Monoclinic KVTe2O8 from first principles

This crystal was built from KVS2O8 (C2/m) by replacing S by Te.

How was it computed?
r2SCAN: meta-GGA DFT (VASP), gave the structure
PBEsol: plane-wave DFT (VASP), relaxed for itself
SevenNet-l3i5: machine-learned potential, relaxed for itself

Computing times, on virtual CPUs of a shared Intel Xeon server
Method | k-points | One run
r2SCAN (VASP) | 8×8×4 | not given
r2SCAN (GPAW) | 8×8×4 | 8.7 min on 8 CPUs
PBEsol (VASP) | 8×8×4 | not given
SCAN (VASP) | 8×8×4 | not given
rMGGAC (VASP) | 8×8×4 | not given
SevenNet-l3i5 | n/a | under 1 s on 1 CPU
One run is the wall time to compute the 12-atom cell from scratch, at fixed geometry with those k-points, plus any analysis of its bands, orbitals and charges, which differs between methods.

Where are the atoms?
The crystal is monoclinic (C2/m). Its primitive cell in fractional coordinates:
a, b, c = 5.19, 5.19, 7.824 Å; α, β, γ = 92.27°, 92.27°, 66.49°
O 0.2138 0.2138 0.5043
O 0.7862 0.7862 0.4957
O 0.3116 0.3116 0.912
O 0.6884 0.6884 0.088
O 0.7596 0.2348 0.3245
O 0.2404 0.7652 0.6755
O 0.7652 0.2404 0.6755
O 0.2348 0.7596 0.3245
Te 0.3688 0.3688 0.6932
Te 0.6312 0.6312 0.3068
K 0 0 0
V 0 0 0.5

K has 6 O at 2.82 to 2.88 Å; V has 6 O at 1.85 to 1.93 Å; Te has 4 O at 1.81 to 1.95 Å.

What is known of its stability?
At 0 K, SevenNet-l3i5 finds a vibration that is very soft or unstable.

What does the calculation predict?
Method | Formation energy (eV/atom) | Volume per atom (Å³) | Bulk modulus (GPa)
r2SCAN | −1.410 | 16.09 | n/a
PBEsol | −1.350 | 16.42 | n/a
SevenNet-l3i5 | n/a | 17.41 | 20

It has no band gap in r2SCAN. PBEsol+DMFT in the program w2dynamics has no result, as its Monte Carlo chains stayed in different states.